Relaxed structures: BaYAgTe3

In BaYAgTe3, a fraction x of the Ag atoms was replaced by Au. Every composition used one cell of 12 atoms with 2 of these sites, and the atoms and the lattice relaxed.

BaYAgTe3 (Cmcm), relaxed in r2SCAN (VASP):
{"group": "Cmcm", "cell": {"a": 4.53, "b": 15.106, "c": 11.497}, "sites": [["Ag", "4c", 0, 0.4689, 0.75], ["Ba", "4c", 0, 0.2451, 0.25], ["Te", "4c", 0, 0.0794, 0.75], ["Te", "8f", 0, 0.3622, 0.5518], ["Y", "4a", 0, 0, 0]]}

BaYAgTe3 (Cmcm), relaxed in rMS-RPBEl (VASP):
{"group": "Cmcm", "cell": {"a": 4.541, "b": 15.239, "c": 11.543}, "sites": [["Ag", "4c", 0, 0.4707, 0.75], ["Ba", "4c", 0, 0.2441, 0.25], ["Te", "4c", 0, 0.079, 0.75], ["Te", "8f", 0, 0.3637, 0.5536], ["Y", "4a", 0, 0, 0]]}

Ba2Y2AgAuTe6 (Amm2), relaxed in PBEsol (GPAW):
{"group": "Amm2", "cell": {"a": 11.274, "b": 4.43, "c": 14.811}, "sites": [["Ag", "2a", 0, 0, 0.5324], ["Au", "2b", 0.5, 0, 0.466], ["Ba", "2a", 0, 0, 0.2433], ["Ba", "2b", 0.5, 0, 0.7576], ["Te", "2a", 0, 0, 0.9204], ["Te", "2b", 0.5, 0, 0.0801], ["Te", "4c", 0.2002, 0, 0.6406], ["Te", "4c", 0.3003, 0, 0.3595], ["Y", "4c", 0.2522, 0, 0]]}

Ba2Y2AgAuTe6 (Amm2), relaxed in rMS-RPBEl (VASP):
{"group": "Amm2", "cell": {"a": 11.534, "b": 4.513, "c": 15.212}, "sites": [["Ag", "2a", 0, 0, 0.5302], ["Au", "2b", 0.5, 0, 0.468], ["Ba", "2a", 0, 0, 0.2431], ["Ba", "2b", 0.5, 0, 0.7576], ["Te", "2a", 0, 0, 0.9211], ["Te", "2b", 0.5, 0, 0.0777], ["Te", "4c", 0.1971, 0, 0.6373], ["Te", "4c", 0.3048, 0, 0.3636], ["Y", "4c", 0.2526, 0, 0.0002]]}

BaYAuTe3 (Cmcm), relaxed in PBEsol (GPAW):
{"group": "Cmcm", "cell": {"a": 4.412, "b": 14.805, "c": 11.27}, "sites": [["Au", "4c", 0, 0.4653, 0.75], ["Ba", "4c", 0, 0.2415, 0.25], ["Te", "4c", 0, 0.0797, 0.75], ["Te", "8f", 0, 0.359, 0.5497], ["Y", "4a", 0, 0, 0]]}

BaYAuTe3 (Cmcm), relaxed in rMS-RPBEl (VASP):
{"group": "Cmcm", "cell": {"a": 4.489, "b": 15.179, "c": 11.527}, "sites": [["Au", "4c", 0, 0.4671, 0.75], ["Ba", "4c", 0, 0.2412, 0.25], ["Te", "4c", 0, 0.0773, 0.75], ["Te", "8f", 0, 0.3626, 0.554], ["Y", "4a", 0, 0, 0]]}
